Relaxed structures: B4NP2As

In B4NP2As at 7.5 GPa, every B atom was replaced by Al or Ga. Each began in the structure of B4NP2As, and the atoms and the lattice relaxed at 7.5 GPa within its symmetry.

B4NP2As (P3m1), at 7.5 GPa, relaxed in MS1 (VASP) (doubtful: the result may have an error that comes from the set-up or the analysis):
{"group": "P3m1", "cell": {"a": 3.075, "c": 10.158}, "sites": [["As", "1b", "1/3", "2/3", 0.8004], ["B", "1a", 0, 0, 0.2584], ["B", "1a", 0, 0, 0.7193], ["B", "1b", "1/3", "2/3", 0.002], ["B", "1b", "1/3", "2/3", 0.5149], ["N", "1a", 0, 0, 0.5644], ["P", "1a", 0, 0, 0.0664], ["P", "1b", "1/3", "2/3", 0.3241]]}

Al4NP2As (P3m1), at 7.5 GPa, relaxed in r2SCAN (our DFT code) (doubtful: the result may have an error that comes from the set-up or the analysis):
{"group": "P3m1", "cell": {"a": 3.635, "c": 11.985}, "sites": [["Al", "1a", 0, 0, 0.2606], ["Al", "1a", 0, 0, 0.7137], ["Al", "1b", "1/3", "2/3", 0.5249], ["Al", "1b", "1/3", "2/3", 0.9957], ["As", "1b", "1/3", "2/3", 0.7969], ["N", "1a", 0, 0, 0.5592], ["P", "1a", 0, 0, 0.067], ["P", "1b", "1/3", "2/3", 0.332]]}

Al4NP2As (P3m1), at 7.5 GPa, relaxed in PBEsol (VASP) (doubtful: the result may have an error that comes from the set-up or the analysis):
{"group": "P3m1", "cell": {"a": 3.624, "c": 11.997}, "sites": [["Al", "1a", 0, 0, 0.2607], ["Al", "1a", 0, 0, 0.7126], ["Al", "1b", "1/3", "2/3", 0.5253], ["Al", "1b", "1/3", "2/3", 0.996], ["As", "1b", "1/3", "2/3", 0.7974], ["N", "1a", 0, 0, 0.5578], ["P", "1a", 0, 0, 0.0677], ["P", "1b", "1/3", "2/3", 0.3326]]}

Al4NP2As (P3m1), at 7.5 GPa, relaxed in MS1 (VASP) (doubtful: the result may have an error that comes from the set-up or the analysis):
{"group": "P3m1", "cell": {"a": 3.65, "c": 11.991}, "sites": [["Al", "1a", 0, 0, 0.261], ["Al", "1a", 0, 0, 0.7133], ["Al", "1b", "1/3", "2/3", 0.525], ["Al", "1b", "1/3", "2/3", 0.9965], ["As", "1b", "1/3", "2/3", 0.7968], ["N", "1a", 0, 0, 0.5587], ["P", "1a", 0, 0, 0.067], ["P", "1b", "1/3", "2/3", 0.3317]]}

Ga4NP2As (P3m1), at 7.5 GPa, relaxed in r2SCAN (our DFT code) (doubtful: the result may have an error that comes from the set-up or the analysis):
{"group": "P3m1", "cell": {"a": 3.643, "c": 12.042}, "sites": [["As", "1b", "1/3", "2/3", 0.801], ["Ga", "1a", 0, 0, 0.2586], ["Ga", "1a", 0, 0, 0.7187], ["Ga", "1b", "1/3", "2/3", 0.5197], ["Ga", "1b", "1/3", "2/3", 0.998], ["N", "1a", 0, 0, 0.5591], ["P", "1a", 0, 0, 0.0672], ["P", "1b", "1/3", "2/3", 0.3277]]}

Ga4NP2As (P3m1), at 7.5 GPa, relaxed in PBEsol (VASP) (doubtful: the result may have an error that comes from the set-up or the analysis):
{"group": "P3m1", "cell": {"a": 3.63, "c": 12.036}, "sites": [["As", "1b", "1/3", "2/3", 0.8016], ["Ga", "1a", 0, 0, 0.2588], ["Ga", "1a", 0, 0, 0.7176], ["Ga", "1b", "1/3", "2/3", 0.5198], ["Ga", "1b", "1/3", "2/3", 0.9984], ["N", "1a", 0, 0, 0.5581], ["P", "1a", 0, 0, 0.0678], ["P", "1b", "1/3", "2/3", 0.3279]]}

Ga4NP2As (P3m1), at 7.5 GPa, relaxed in MS1 (VASP) (doubtful: the result may have an error that comes from the set-up or the analysis):
{"group": "P3m1", "cell": {"a": 3.653, "c": 12.039}, "sites": [["As", "1b", "1/3", "2/3", 0.8007], ["Ga", "1a", 0, 0, 0.2594], ["Ga", "1a", 0, 0, 0.718], ["Ga", "1b", "1/3", "2/3", 0.5198], ["Ga", "1b", "1/3", "2/3", 0.999], ["N", "1a", 0, 0, 0.5585], ["P", "1a", 0, 0, 0.0672], ["P", "1b", "1/3", "2/3", 0.3273]]}
